Relaxed structures: SrCuO2

In SrCuO2, every Cu atom was replaced by Zn or Cd. Each began in the structure of SrCuO2, and the atoms and the lattice relaxed within its symmetry.

SrCuO2 (P4/mmm), relaxed in WC (Quantum ESPRESSO):
{"group": "P4/mmm", "cell": {"a": 3.894, "c": 3.421}, "sites": [["Cu", "1d", 0.5, 0.5, 0.5], ["O", "2e", 0, 0.5, 0.5], ["Sr", "1a", 0, 0, 0]]}

SrCuO2 (P4/mmm), relaxed in MS-PBEl (VASP):
{"group": "P4/mmm", "cell": {"a": 3.952, "c": 3.493}, "sites": [["Cu", "1d", 0.5, 0.5, 0.5], ["O", "2e", 0, 0.5, 0.5], ["Sr", "1a", 0, 0, 0]]}

SrCuO2 (P4/mmm), relaxed in SCAN (GPAW):
{"group": "P4/mmm", "cell": {"a": 3.914, "c": 3.444}, "sites": [["Cu", "1d", 0.5, 0.5, 0.5], ["O", "2e", 0, 0.5, 0.5], ["Sr", "1a", 0, 0, 0]]}

SrZnO2 (P4/mmm), unstable to distortion according to a learned potential, relaxed in r2SCAN (our DFT code):
{"group": "P4/mmm", "cell": {"a": 4.03, "c": 3.391}, "sites": [["O", "2e", 0, 0.5, 0.5], ["Sr", "1a", 0, 0, 0], ["Zn", "1d", 0.5, 0.5, 0.5]]}

SrZnO2 (P4/mmm), unstable to distortion according to a learned potential, relaxed in WC (Quantum ESPRESSO):
{"group": "P4/mmm", "cell": {"a": 4.021, "c": 3.365}, "sites": [["O", "2e", 0, 0.5, 0.5], ["Sr", "1a", 0, 0, 0], ["Zn", "1d", 0.5, 0.5, 0.5]]}

SrZnO2 (P4/mmm), unstable to distortion according to a learned potential, relaxed in MS-PBEl (VASP):
{"group": "P4/mmm", "cell": {"a": 4.079, "c": 3.45}, "sites": [["O", "2e", 0, 0.5, 0.5], ["Sr", "1a", 0, 0, 0], ["Zn", "1d", 0.5, 0.5, 0.5]]}

SrZnO2 (P4/mmm), unstable to distortion according to a learned potential, relaxed in SCAN (GPAW):
{"group": "P4/mmm", "cell": {"a": 4.025, "c": 3.396}, "sites": [["O", "2e", 0, 0.5, 0.5], ["Sr", "1a", 0, 0, 0], ["Zn", "1d", 0.5, 0.5, 0.5]]}

SrCdO2 (P4/mmm), unstable to distortion according to a learned potential, relaxed in r2SCAN (our DFT code):
{"group": "P4/mmm", "cell": {"a": 4.332, "c": 3.347}, "sites": [["Cd", "1d", 0.5, 0.5, 0.5], ["O", "2e", 0, 0.5, 0.5], ["Sr", "1a", 0, 0, 0]]}

SrCdO2 (P4/mmm), unstable to distortion according to a learned potential, relaxed in WC (Quantum ESPRESSO):
{"group": "P4/mmm", "cell": {"a": 4.315, "c": 3.311}, "sites": [["Cd", "1d", 0.5, 0.5, 0.5], ["O", "2e", 0, 0.5, 0.5], ["Sr", "1a", 0, 0, 0]]}

SrCdO2 (P4/mmm), unstable to distortion according to a learned potential, relaxed in MS-PBEl (VASP):
{"group": "P4/mmm", "cell": {"a": 4.385, "c": 3.417}, "sites": [["Cd", "1d", 0.5, 0.5, 0.5], ["O", "2e", 0, 0.5, 0.5], ["Sr", "1a", 0, 0, 0]]}

SrCdO2 (P4/mmm), unstable to distortion according to a learned potential, relaxed in SCAN (GPAW):
{"group": "P4/mmm", "cell": {"a": 4.324, "c": 3.348}, "sites": [["Cd", "1d", 0.5, 0.5, 0.5], ["O", "2e", 0, 0.5, 0.5], ["Sr", "1a", 0, 0, 0]]}

SrCdO2 (P4/mmm), held on the lattice of SrCuO2, relaxed in r2SCAN (our DFT code):
{"group": "P4/mmm", "cell": {"a": 3.907, "c": 3.447}, "sites": [["Cd", "1d", 0.5, 0.5, 0.5], ["O", "2e", 0, 0.5, 0.5], ["Sr", "1a", 0, 0, 0]]}

SrCdO2 (P4/mmm), held on the lattice of SrCuO2, relaxed in PBEsol (VASP):
{"group": "P4/mmm", "cell": {"a": 3.894, "c": 3.431}, "sites": [["Cd", "1d", 0.5, 0.5, 0.5], ["O", "2e", 0, 0.5, 0.5], ["Sr", "1a", 0, 0, 0]]}

SrCdO2 (P4/mmm), held on the lattice of SrCuO2, relaxed in WC (Quantum ESPRESSO):
{"group": "P4/mmm", "cell": {"a": 3.894, "c": 3.421}, "sites": [["Cd", "1d", 0.5, 0.5, 0.5], ["O", "2e", 0, 0.5, 0.5], ["Sr", "1a", 0, 0, 0]]}

SrCdO2 (P4/mmm), held on the lattice of SrCuO2, relaxed in MS-PBEl (VASP):
{"group": "P4/mmm", "cell": {"a": 3.952, "c": 3.493}, "sites": [["Cd", "1d", 0.5, 0.5, 0.5], ["O", "2e", 0, 0.5, 0.5], ["Sr", "1a", 0, 0, 0]]}

SrCdO2 (P4/mmm), held on the lattice of SrCuO2, relaxed in SCAN (GPAW):
{"group": "P4/mmm", "cell": {"a": 3.914, "c": 3.444}, "sites": [["Cd", "1d", 0.5, 0.5, 0.5], ["O", "2e", 0, 0.5, 0.5], ["Sr", "1a", 0, 0, 0]]}
